Relaxed structures: Cr4AuGeC2

Films of Cr4AuGeC2 with (11-20) faces were cut to different thicknesses. Each has the bulk's composition, and bare surfaces. Indices refer to the conventional cell of the ordered crystal (P-6m2). The in-plane lattice was held at the bulk's, and all atoms relaxed.

The (11-20) surface of Cr4AuGeC2 (P-6m2), 4.3 Å film, spin-polarized, relaxed in PBEsol:
24
Lattice="12.4294 0 0 0 4.9845 0 0 0 15.876" pbc="T T F"
Ge 6.215 1.092 6.474
Au 0 2.175 6.459
C 3.23 4.184 6.494
C 9.199 4.184 6.494
Cr 4.318 2.688 6.662
Cr 8.111 2.688 6.662
Cr 2.059 0.64 6.888
Cr 10.37 0.64 6.888
Cr 4.34 0.064 7.938
Cr 8.09 0.064 7.938
C 3.296 1.708 7.938
C 9.133 1.708 7.938
Cr 2.261 3.352 7.938
Cr 10.168 3.352 7.938
Ge 6.215 3.484 7.938
Au 0 4.516 7.938
Cr 2.059 0.64 8.988
Cr 10.37 0.64 8.988
Cr 4.318 2.688 9.214
Cr 8.111 2.688 9.214
Ge 6.215 1.092 9.402
Au 0 2.175 9.417
C 3.23 4.184 9.381
C 9.199 4.184 9.381

The (11-20) surface of Cr4AuGeC2 (P-6m2), 5.8 Å film, spin-polarized, relaxed in PBEsol:
32
Lattice="12.4294 0 0 0 4.9845 0 0 0 17.314" pbc="T T F"
Ge 6.215 0.978 6.512
Au 0 2.384 6.526
C 3.19 4.129 6.474
C 9.24 4.129 6.474
Cr 2.086 0.653 6.624
Cr 10.343 0.653 6.624
Cr 4.306 2.629 6.659
Cr 8.123 2.629 6.659
Cr 4.253 0.033 7.93
Cr 8.176 0.033 7.93
C 3.182 1.67 7.875
C 9.247 1.67 7.875
Ge 6.215 3.461 7.906
Au 0 4.826 7.927
Cr 2.236 3.338 7.967
Cr 10.194 3.338 7.967
Cr 2.236 0.846 9.347
Cr 10.194 0.846 9.347
Ge 6.215 0.969 9.408
Au 0 2.334 9.387
Cr 4.253 2.525 9.384
Cr 8.176 2.525 9.384
C 3.182 4.162 9.439
C 9.247 4.162 9.439
Cr 4.306 0.137 10.655
Cr 8.123 0.137 10.655
Cr 2.086 3.145 10.69
Cr 10.343 3.145 10.69
C 3.19 1.636 10.84
C 9.24 1.636 10.84
Ge 6.215 3.47 10.802
Au 0 4.876 10.788

The (11-20) surface of Cr4AuGeC2 (P-6m2), 7.2 Å film, spin-polarized, relaxed in PBEsol:
40
Lattice="12.4294 0 0 0 4.9845 0 0 0 18.7519" pbc="T T F"
Ge 6.215 1.019 6.444
Au 0 2.411 6.525
C 3.185 4.141 6.491
C 9.244 4.141 6.491
Cr 4.273 2.619 6.618
Cr 8.157 2.619 6.618
Cr 2.085 0.664 6.658
Cr 10.345 0.664 6.658
Ge 6.215 3.421 7.836
Cr 4.266 0.025 7.936
Cr 8.163 0.025 7.936
C 3.204 1.669 7.889
C 9.225 1.669 7.889
Cr 2.231 3.325 7.989
Cr 10.199 3.325 7.989
Au 0 4.853 7.974
Cr 2.257 0.841 9.376
Cr 10.172 0.841 9.376
Ge 6.215 0.853 9.376
Au 0 2.376 9.376
Cr 4.287 2.485 9.376
Cr 8.142 2.485 9.376
C 3.236 4.161 9.376
C 9.194 4.161 9.376
Cr 4.266 0.025 10.816
Cr 8.163 0.025 10.816
Cr 2.231 3.325 10.763
Cr 10.199 3.325 10.763
Au 0 4.853 10.778
C 3.204 1.669 10.863
C 9.225 1.669 10.863
Ge 6.215 3.421 10.916
Cr 2.085 0.664 12.094
Cr 10.345 0.664 12.094
Cr 4.273 2.619 12.134
Cr 8.157 2.619 12.134
Au 0 2.411 12.227
Ge 6.215 1.019 12.308
C 3.185 4.141 12.261
C 9.244 4.141 12.261
